Relaxed structures from a DFT study of Gd on Ga's site in Ga2O3 (R-3c)

They can include metastable forms and reference structures, such as a clean host or a free molecule. Learned potentials proposed many of the starting structures, and made any amorphous part.

A periodic cell (Ga31GdO48, charge +2), relaxed in DD-RSH-CAM:
80
Lattice="-4.9855 -8.6352 0 -9.971 0 0 -4.9855 -2.8784 -8.9624" pbc="T T T"
Ga -14.935 -8.553 -8.659
Ga -9.988 -8.533 -8.712
Ga -7.563 -4.364 -8.724
Ga -12.226 -4.249 -8.684
O -8.795 -9.809 -7.923
O -16.618 -8.604 -7.866
O -9.175 -7.013 -7.882
O -11.439 -5.783 -7.857
O -9.26 -4.456 -7.864
O -7.192 -2.739 -7.864
O -11.569 -2.626 -7.923
O -14.06 -9.949 -7.806
O -11.693 -8.755 -7.808
O -14.186 -6.914 -7.801
O -6.43 -5.668 -7.783
Gd -5.137 -2.807 -7.539
O -13.51 -4.25 -7.15
Ga -12.435 -7.188 -6.987
Ga -7.471 -7.119 -7.008
Ga -9.916 -2.859 -7.022
Ga -17.295 -9.926 -6.61
Ga -12.551 -10.045 -6.388
Ga -9.977 -5.769 -6.446
Ga -14.971 -5.839 -6.242
O -13.286 -3.306 -6.088
O -15.742 -10.214 -5.579
O -10.772 -10.237 -5.621
O -8.212 -8.547 -5.615
O -10.945 -7.226 -5.607
O -8.247 -5.918 -5.602
O -10.722 -4.23 -5.589
O -8.512 -2.881 -5.563
O -13.264 -8.533 -5.546
O -15.959 -7.245 -5.524
O -13.224 -6.016 -5.489
O -5.797 -4.248 -5.549
Ga -9.969 -8.679 -4.847
Ga -7.55 -4.364 -4.763
Ga -14.98 -8.685 -4.717
Ga -12.406 -4.458 -4.741
Ga -12.486 -7.267 -4.151
Ga -7.49 -7.234 -4.166
Ga -9.995 -2.906 -4.195
Ga -5.174 -2.94 -4.221
O -4.02 -4.28 -3.457
O -4.288 -1.402 -3.528
O -9.235 -7.366 -3.388
O -11.714 -5.653 -3.354
O -11.737 -2.992 -3.376
O -11.527 -8.674 -3.318
O -6.523 -8.684 -3.3
O -14.233 -7.358 -3.288
O -6.736 -5.675 -3.306
O -9.013 -4.344 -3.347
O -6.813 -3.036 -3.326
O -9.266 -1.34 -3.292
Ga -2.648 -1.438 -2.664
Ga -9.973 -5.788 -2.555
Ga -4.964 -5.723 -2.582
Ga -7.533 -1.462 -2.5
Ga -10.028 -8.604 -1.989
Ga -12.454 -4.294 -1.995
Ga -14.98 -8.633 -1.931
Ga -7.49 -4.323 -1.933
O -8.287 -8.797 -1.231
O -10.733 -7.027 -1.174
O -13.46 -5.697 -1.221
O -5.728 -4.445 -1.151
O -3.213 -2.721 -1.166
O -5.936 -1.458 -1.158
O -8.479 -5.733 -1.094
O -10.738 -4.434 -1.148
O -13.241 -8.76 -0.992
O -8.225 -2.726 -1.04
O -5.75 -7.156 -0.933
O -10.747 -1.311 -0.739
Ga -12.45 -7.103 -0.397
Ga -7.582 -7.211 -0.297
Ga -9.978 -2.965 -0.339
Ga -4.963 -2.888 -0.305

A periodic cell (Ga31GdO48), relaxed in DD-RSH-CAM:
80
Lattice="-4.9855 -8.6352 0 -9.971 0 0 -4.9855 -2.8784 -8.9624" pbc="T T T"
Ga -14.959 -8.634 -8.66
Ga -9.979 -8.546 -8.704
Ga -12.385 -4.353 -8.706
Ga -7.553 -4.365 -8.705
O -8.837 -9.801 -7.882
O -9.196 -7.018 -7.853
O -11.456 -5.796 -7.855
O -14.04 -4.718 -7.882
O -9.265 -4.447 -7.852
O -7.039 -2.746 -7.882
O -14.047 -10.048 -7.818
O -11.695 -8.781 -7.83
O -16.639 -8.713 -7.817
O -14.19 -7.137 -7.817
O -6.486 -5.733 -7.831
O -11.734 -2.745 -7.831
Gd -4.986 -2.879 -7.306
Ga -12.455 -7.21 -7.014
Ga -7.471 -7.177 -7.014
Ga -9.992 -2.877 -7.013
Ga -12.537 -10.06 -6.4
Ga -17.404 -10.018 -6.401
Ga -14.934 -5.826 -6.4
Ga -9.973 -5.756 -6.43
O -15.701 -10.199 -5.575
O -13.234 -8.498 -5.574
O -8.233 -8.483 -5.576
O -15.941 -7.21 -5.573
O -10.95 -7.197 -5.6
O -13.203 -5.903 -5.576
O -8.235 -5.883 -5.601
O -10.734 -4.191 -5.601
O -8.484 -2.886 -5.576
O -10.803 -10.169 -5.545
O -5.738 -4.27 -5.547
O -13.38 -2.832 -5.545
Ga -14.958 -8.635 -4.754
Ga -9.986 -8.633 -4.774
Ga -12.458 -4.307 -4.773
Ga -7.475 -4.329 -4.773
Ga -12.464 -7.184 -4.18
Ga -7.489 -7.199 -4.18
Ga -9.965 -2.883 -4.18
Ga -4.987 -2.876 -4.23
O -9.231 -7.317 -3.368
O -11.697 -5.613 -3.368
O -8.989 -4.333 -3.369
O -3.992 -4.298 -3.375
O -6.714 -3.026 -3.374
O -4.253 -1.304 -3.374
O -11.512 -8.622 -3.324
O -6.497 -8.634 -3.344
O -14.203 -7.323 -3.343
O -6.72 -5.655 -3.324
O -11.683 -2.984 -3.322
O -9.217 -1.304 -3.343
Ga -4.959 -5.74 -2.552
Ga -7.481 -1.469 -2.553
Ga -2.52 -1.42 -2.551
Ga -9.973 -5.755 -2.534
Ga -14.958 -8.634 -1.955
Ga -9.998 -8.627 -1.971
Ga -12.446 -4.299 -1.97
Ga -7.474 -4.343 -1.971
O -8.272 -8.775 -1.177
O -13.436 -5.719 -1.176
O -8.211 -2.777 -1.179
O -10.738 -7.061 -1.123
O -8.463 -5.766 -1.123
O -10.718 -4.444 -1.124
O -5.732 -4.449 -1.132
O -3.256 -2.741 -1.13
O -5.974 -1.448 -1.131
O -13.258 -8.755 -1.042
O -5.735 -7.106 -1.041
O -10.925 -1.41 -1.04
Ga -7.533 -7.212 -0.299
Ga -12.455 -7.141 -0.299
Ga -9.93 -2.915 -0.299
Ga -4.987 -2.878 -0.298

A periodic cell (Ga31GdO48, charge +1, net moment 1 μB), relaxed in DD-RSH-CAM:
80
Lattice="-4.9855 -8.6352 0 -9.971 0 0 -4.9855 -2.8784 -8.9624" pbc="T T T"
Ga -15.011 -8.709 -8.77
Ga -9.984 -8.551 -8.696
Ga -12.381 -4.388 -8.723
Ga -7.577 -4.35 -8.695
O -8.853 -9.816 -7.868
O -9.194 -7.015 -7.852
O -14.055 -4.916 -7.91
O -7.014 -2.732 -7.882
O -14.054 -10.027 -7.833
O -11.684 -8.766 -7.814
O -16.63 -8.714 -7.827
O -11.445 -5.796 -7.84
O -6.486 -5.731 -7.845
O -9.271 -4.431 -7.847
O -11.756 -2.769 -7.831
O -14.135 -7.242 -7.632
Gd -4.947 -2.956 -7.353
Ga -7.464 -7.174 -7.035
Ga -10.004 -2.859 -7.014
Ga -12.316 -7.21 -6.913
Ga -12.507 -10.064 -6.408
Ga -17.418 -10.021 -6.399
Ga -9.933 -5.724 -6.425
Ga -14.945 -5.811 -6.308
O -15.71 -10.2 -5.583
O -10.771 -10.181 -5.578
O -13.221 -8.5 -5.569
O -8.223 -8.478 -5.586
O -15.929 -7.217 -5.57
O -10.915 -7.176 -5.569
O -8.212 -5.873 -5.605
O -5.736 -4.256 -5.555
O -10.727 -4.184 -5.59
O -13.383 -2.855 -5.565
O -8.481 -2.873 -5.589
O -13.188 -5.899 -5.544
Ga -14.955 -8.649 -4.754
Ga -9.969 -8.649 -4.784
Ga -12.447 -4.302 -4.759
Ga -7.481 -4.312 -4.773
Ga -7.487 -7.196 -4.187
Ga -9.97 -2.879 -4.194
Ga -4.984 -2.873 -4.246
Ga -12.469 -7.179 -4.133
O -9.229 -7.325 -3.373
O -8.991 -4.328 -3.38
O -3.995 -4.292 -3.371
O -6.712 -3.028 -3.39
O -4.26 -1.304 -3.383
O -11.526 -8.631 -3.318
O -6.503 -8.63 -3.349
O -14.207 -7.315 -3.329
O -6.722 -5.652 -3.324
O -11.695 -5.603 -3.348
O -11.68 -2.976 -3.305
O -9.224 -1.3 -3.346
Ga -9.961 -5.76 -2.587
Ga -7.487 -1.491 -2.574
Ga -2.538 -1.406 -2.56
Ga -4.967 -5.723 -2.538
Ga -14.969 -8.595 -1.974
Ga -10.013 -8.636 -1.977
Ga -7.474 -4.352 -1.979
Ga -12.461 -4.297 -1.968
O -8.292 -8.769 -1.173
O -13.441 -5.72 -1.167
O -8.238 -2.793 -1.201
O -10.778 -7.07 -1.143
O -8.484 -5.765 -1.12
O -10.706 -4.433 -1.101
O -5.742 -4.444 -1.128
O -3.255 -2.733 -1.128
O -5.988 -1.463 -1.137
O -10.952 -1.349 -1.05
O -13.312 -8.777 -0.992
O -5.747 -7.086 -1.045
Ga -10.015 -2.826 -0.437
Ga -12.496 -7.166 -0.293
Ga -7.53 -7.21 -0.302
Ga -4.983 -2.886 -0.298
